Hf2SnS2Se4 (P3m1)

The starting structure is that of HfSe2 (P-3m1), with 1/3 of the Se replaced by S and 1/3 of the Hf replaced by Sn in one ordered arrangement.

Structure relaxed by HSE06+D3 in the program VASP. Relaxed separately: r2SCAN+D3(BJ) (VASP) and the machine-learned potential PET-OMat-S+D3(BJ).

Computing times, on virtual CPUs of a shared Intel Xeon server
Method | k-points | One run
HSE06+D3 (VASP) | 4×4×1 | not given
r2SCAN+D3(BJ) (VASP) | 8×8×2 | not given
OFR2 (VASP) | 8×8×2 | not given
GLLB-SC (GPAW) | 8×8×2 | 2.5 min on 2 CPUs
r2SCANh (VASP) | 5×5×1 | not given
PET-OMat-S+D3(BJ) | n/a | under 1 s on 1 CPU
One run is the wall time to compute the 9-atom cell from scratch, at fixed geometry with those k-points, plus any analysis of its bands, orbitals and charges, which differs between methods. Semilocal runs correct the energies, forces and stresses of HSE06+D3 (VASP) for a coarse k-mesh, and a single run's time leaves them out.

The formation energy's elemental references include the S8 molecule. HSE06+D3 (VASP): In tests on layered crystals, this functional mostly had a layer's own lattice within 1%, but put the layers 2 to 3% too far apart. The HSE06+D3 k-mesh is coarse, which can put its gap about 0.05 eV off.

data_Hf2SnS2Se4
_symmetry_space_group_name_H-M 'P3m1'
_symmetry_Int_Tables_number 156
_cell_length_a 3.715
_cell_length_b 3.715
_cell_length_c 18.75
_cell_angle_alpha 90
_cell_angle_beta 90
_cell_angle_gamma 120
loop_
_atom_site_label
_atom_site_fract_x
_atom_site_fract_y
_atom_site_fract_z
S1 0.3333 0.6667 0.0823
S2 0.3333 0.6667 0.4094
Se1 0.6667 0.3333 0.252
Se2 0.6667 0.3333 0.5808
Se3 0.6667 0.3333 0.9212
Se4 0.3333 0.6667 0.7477
Sn1 0 0 0.0059
Hf1 0 0 0.3365
Hf2 0 0 0.6642

Band gap (eV): HSE06+D3 gives 1.07, r2SCAN+D3(BJ) gives 0.70
Formation energy (eV/atom): r2SCAN+D3(BJ) gives −1.262, PET-OMat-S+D3(BJ) gives −1.101
Volume per atom (Å³): HSE06+D3 gives 24.90, r2SCAN+D3(BJ) gives 24.42, PET-OMat-S+D3(BJ) gives 23.79
Bulk modulus (GPa): PET-OMat-S+D3(BJ) gives 40

In HSE06+D3 the gap is indirect; the valence edge is mainly Se p. All-electron LDA (VWN) in the program FLEUR disagrees on the band gap, giving 0.19 eV. LDA in the program GPAW disagrees on the band gap, giving 0.21 eV.

At 0 K, PET-OMat-S+D3(BJ) finds no imaginary vibration in a supercell of 36 atoms.